Relaxed structures: Ga2AlP2As

Biaxial strain was applied to Ga2AlP2As in the (0001) plane. Positive strain is tensile. Indices refer to the conventional cell of the ordered crystal (P3m1). The atoms and the rest of the lattice relaxed, so that the only stress is the imposed one.

Ga2AlP2As (P3m1), relaxed in r2SCAN+D3(BJ) (GPAW):
{"group": "P3m1", "cell": {"a": 3.906, "c": 9.563}, "sites": [["Al", "1b", "1/3", "2/3", 0.6724], ["As", "1c", "2/3", "1/3", 0.5832], ["Ga", "1a", 0, 0, 0.0003], ["Ga", "1c", "2/3", "1/3", 0.3275], ["P", "1a", 0, 0, 0.2474], ["P", "1b", "1/3", "2/3", 0.9191]]}

Ga2AlP2As (P3m1), relaxed in MS0 (VASP):
{"group": "P3m1", "cell": {"a": 3.913, "c": 9.583}, "sites": [["Al", "1b", "1/3", "2/3", 0.6727], ["As", "1c", "2/3", "1/3", 0.583], ["Ga", "1a", 0, 0, 0.0006], ["Ga", "1c", "2/3", "1/3", 0.3272], ["P", "1a", 0, 0, 0.2471], ["P", "1b", "1/3", "2/3", 0.9194]]}

Ga2AlP2As (P3m1), +1.2% biaxial strain in the (0001) plane, relaxed in r2SCAN (VASP):
{"group": "P3m1", "cell": {"a": 3.955, "c": 9.523}, "sites": [["Al", "1b", "1/3", "2/3", 0.6719], ["As", "1c", "2/3", "1/3", 0.584], ["Ga", "1a", 0, 0, 0.9997], ["Ga", "1c", "2/3", "1/3", 0.3262], ["P", "1a", 0, 0, 0.2478], ["P", "1b", "1/3", "2/3", 0.9203]]}

Ga2AlP2As (P3m1), +1.2% biaxial strain in the (0001) plane, relaxed in PBEsol (Quantum ESPRESSO):
{"group": "P3m1", "cell": {"a": 3.948, "c": 9.51}, "sites": [["Al", "1b", "1/3", "2/3", 0.6724], ["As", "1c", "2/3", "1/3", 0.5835], ["Ga", "1a", 0, 0, 0.9997], ["Ga", "1c", "2/3", "1/3", 0.3256], ["P", "1a", 0, 0, 0.2477], ["P", "1b", "1/3", "2/3", 0.921]]}

Ga2AlP2As (P3m1), +1.2% biaxial strain in the (0001) plane, relaxed in PBEsol+D3(BJ) (GPAW):
{"group": "P3m1", "cell": {"a": 3.939, "c": 9.47}, "sites": [["Al", "1b", "1/3", "2/3", 0.6719], ["As", "1c", "2/3", "1/3", 0.5844], ["Ga", "1a", 0, 0, 0.9991], ["Ga", "1c", "2/3", "1/3", 0.3264], ["P", "1a", 0, 0, 0.2482], ["P", "1b", "1/3", "2/3", 0.92]]}

Ga2AlP2As (P3m1), +1.2% biaxial strain in the (0001) plane, relaxed in r2SCAN+D3(BJ) (GPAW):
{"group": "P3m1", "cell": {"a": 3.953, "c": 9.509}, "sites": [["Al", "1b", "1/3", "2/3", 0.6715], ["As", "1c", "2/3", "1/3", 0.5843], ["Ga", "1a", 0, 0, 0.9995], ["Ga", "1c", "2/3", "1/3", 0.3268], ["P", "1a", 0, 0, 0.2482], ["P", "1b", "1/3", "2/3", 0.9198]]}

Ga2AlP2As (P3m1), +1.2% biaxial strain in the (0001) plane, relaxed in MS0 (VASP):
{"group": "P3m1", "cell": {"a": 3.959, "c": 9.526}, "sites": [["Al", "1b", "1/3", "2/3", 0.6715], ["As", "1c", "2/3", "1/3", 0.5843], ["Ga", "1a", 0, 0, 0.9991], ["Ga", "1c", "2/3", "1/3", 0.3277], ["P", "1a", 0, 0, 0.2479], ["P", "1b", "1/3", "2/3", 0.9194]]}

Ga2AlP2As (P3m1), +2.4% biaxial strain in the (0001) plane, relaxed in r2SCAN (VASP):
{"group": "P3m1", "cell": {"a": 4.002, "c": 9.476}, "sites": [["Al", "1b", "1/3", "2/3", 0.6711], ["As", "1c", "2/3", "1/3", 0.5851], ["Ga", "1a", 0, 0, 0.999], ["Ga", "1c", "2/3", "1/3", 0.3257], ["P", "1a", 0, 0, 0.2484], ["P", "1b", "1/3", "2/3", 0.9207]]}

Ga2AlP2As (P3m1), +2.4% biaxial strain in the (0001) plane, relaxed in PBEsol (Quantum ESPRESSO):
{"group": "P3m1", "cell": {"a": 3.995, "c": 9.458}, "sites": [["Al", "1b", "1/3", "2/3", 0.6715], ["As", "1c", "2/3", "1/3", 0.5846], ["Ga", "1a", 0, 0, 0.9989], ["Ga", "1c", "2/3", "1/3", 0.325], ["P", "1a", 0, 0, 0.2484], ["P", "1b", "1/3", "2/3", 0.9215]]}

Ga2AlP2As (P3m1), +2.4% biaxial strain in the (0001) plane, relaxed in PBEsol+D3(BJ) (GPAW):
{"group": "P3m1", "cell": {"a": 3.986, "c": 9.411}, "sites": [["Al", "1b", "1/3", "2/3", 0.671], ["As", "1c", "2/3", "1/3", 0.5856], ["Ga", "1a", 0, 0, 0.9981], ["Ga", "1c", "2/3", "1/3", 0.3257], ["P", "1a", 0, 0, 0.249], ["P", "1b", "1/3", "2/3", 0.9207]]}

Ga2AlP2As (P3m1), +2.4% biaxial strain in the (0001) plane, relaxed in r2SCAN+D3(BJ) (GPAW):
{"group": "P3m1", "cell": {"a": 3.999, "c": 9.457}, "sites": [["Al", "1b", "1/3", "2/3", 0.6707], ["As", "1c", "2/3", "1/3", 0.5854], ["Ga", "1a", 0, 0, 0.9987], ["Ga", "1c", "2/3", "1/3", 0.3262], ["P", "1a", 0, 0, 0.2488], ["P", "1b", "1/3", "2/3", 0.9203]]}

Ga2AlP2As (P3m1), +2.4% biaxial strain in the (0001) plane, relaxed in MS0 (VASP):
{"group": "P3m1", "cell": {"a": 4.006, "c": 9.484}, "sites": [["Al", "1b", "1/3", "2/3", 0.6704], ["As", "1c", "2/3", "1/3", 0.5852], ["Ga", "1a", 0, 0, 0.9986], ["Ga", "1c", "2/3", "1/3", 0.3277], ["P", "1a", 0, 0, 0.2485], ["P", "1b", "1/3", "2/3", 0.9196]]}

Ga2AlP2As (P3m1), +3.6% biaxial strain in the (0001) plane, relaxed in r2SCAN (VASP):
{"group": "P3m1", "cell": {"a": 4.049, "c": 9.432}, "sites": [["Al", "1b", "1/3", "2/3", 0.6703], ["As", "1c", "2/3", "1/3", 0.586], ["Ga", "1a", 0, 0, 0.9983], ["Ga", "1c", "2/3", "1/3", 0.3254], ["P", "1a", 0, 0, 0.2489], ["P", "1b", "1/3", "2/3", 0.9211]]}

Ga2AlP2As (P3m1), +3.6% biaxial strain in the (0001) plane, relaxed in PBEsol (Quantum ESPRESSO):
{"group": "P3m1", "cell": {"a": 4.042, "c": 9.408}, "sites": [["Al", "1b", "1/3", "2/3", 0.6707], ["As", "1c", "2/3", "1/3", 0.5857], ["Ga", "1a", 0, 0, 0.9981], ["Ga", "1c", "2/3", "1/3", 0.3245], ["P", "1a", 0, 0, 0.249], ["P", "1b", "1/3", "2/3", 0.922]]}

Ga2AlP2As (P3m1), +3.6% biaxial strain in the (0001) plane, relaxed in PBEsol+D3(BJ) (GPAW):
{"group": "P3m1", "cell": {"a": 4.032, "c": 9.354}, "sites": [["Al", "1b", "1/3", "2/3", 0.67], ["As", "1c", "2/3", "1/3", 0.5867], ["Ga", "1a", 0, 0, 0.9972], ["Ga", "1c", "2/3", "1/3", 0.325], ["P", "1a", 0, 0, 0.2497], ["P", "1b", "1/3", "2/3", 0.9213]]}

Ga2AlP2As (P3m1), +3.6% biaxial strain in the (0001) plane, relaxed in r2SCAN+D3(BJ) (GPAW):
{"group": "P3m1", "cell": {"a": 4.046, "c": 9.408}, "sites": [["Al", "1b", "1/3", "2/3", 0.6699], ["As", "1c", "2/3", "1/3", 0.5864], ["Ga", "1a", 0, 0, 0.9979], ["Ga", "1c", "2/3", "1/3", 0.3256], ["P", "1a", 0, 0, 0.2494], ["P", "1b", "1/3", "2/3", 0.9208]]}

Ga2AlP2As (P3m1), +3.6% biaxial strain in the (0001) plane, relaxed in MS0 (VASP):
{"group": "P3m1", "cell": {"a": 4.053, "c": 9.447}, "sites": [["Al", "1b", "1/3", "2/3", 0.6696], ["As", "1c", "2/3", "1/3", 0.586], ["Ga", "1a", 0, 0, 0.9984], ["Ga", "1c", "2/3", "1/3", 0.3272], ["P", "1a", 0, 0, 0.2489], ["P", "1b", "1/3", "2/3", 0.9199]]}

Ga2AlP2As (P3m1), +3.6% biaxial strain in the (0001) plane, other dimensions held, relaxed in r2SCAN (VASP):
{"group": "P3m1", "cell": {"a": 4.049, "c": 9.574}, "sites": [["Al", "1b", "1/3", "2/3", 0.6711], ["As", "1c", "2/3", "1/3", 0.5853], ["Ga", "1a", 0, 0, 0.999], ["Ga", "1c", "2/3", "1/3", 0.3261], ["P", "1a", 0, 0, 0.2481], ["P", "1b", "1/3", "2/3", 0.9204]]}

Ga2AlP2As (P3m1), +3.6% biaxial strain in the (0001) plane, other dimensions held, relaxed in PBEsol (Quantum ESPRESSO):
{"group": "P3m1", "cell": {"a": 4.042, "c": 9.565}, "sites": [["Al", "1b", "1/3", "2/3", 0.6715], ["As", "1c", "2/3", "1/3", 0.5848], ["Ga", "1a", 0, 0, 0.9991], ["Ga", "1c", "2/3", "1/3", 0.3254], ["P", "1a", 0, 0, 0.2481], ["P", "1b", "1/3", "2/3", 0.9211]]}

Ga2AlP2As (P3m1), +3.6% biaxial strain in the (0001) plane, other dimensions held, relaxed in PBEsol+D3(BJ) (GPAW):
{"group": "P3m1", "cell": {"a": 4.032, "c": 9.532}, "sites": [["Al", "1b", "1/3", "2/3", 0.6711], ["As", "1c", "2/3", "1/3", 0.5855], ["Ga", "1a", 0, 0, 0.9984], ["Ga", "1c", "2/3", "1/3", 0.326], ["P", "1a", 0, 0, 0.2486], ["P", "1b", "1/3", "2/3", 0.9203]]}

Ga2AlP2As (P3m1), +3.6% biaxial strain in the (0001) plane, other dimensions held, relaxed in r2SCAN+D3(BJ) (GPAW):
{"group": "P3m1", "cell": {"a": 4.046, "c": 9.563}, "sites": [["Al", "1b", "1/3", "2/3", 0.6708], ["As", "1c", "2/3", "1/3", 0.5854], ["Ga", "1a", 0, 0, 0.9989], ["Ga", "1c", "2/3", "1/3", 0.3264], ["P", "1a", 0, 0, 0.2485], ["P", "1b", "1/3", "2/3", 0.92]]}

Ga2AlP2As (P3m1), +3.6% biaxial strain in the (0001) plane, other dimensions held, relaxed in MS0 (VASP):
{"group": "P3m1", "cell": {"a": 4.053, "c": 9.582}, "sites": [["Al", "1b", "1/3", "2/3", 0.6707], ["As", "1c", "2/3", "1/3", 0.5851], ["Ga", "1a", 0, 0, 0.9996], ["Ga", "1c", "2/3", "1/3", 0.3267], ["P", "1a", 0, 0, 0.2482], ["P", "1b", "1/3", "2/3", 0.9197]]}
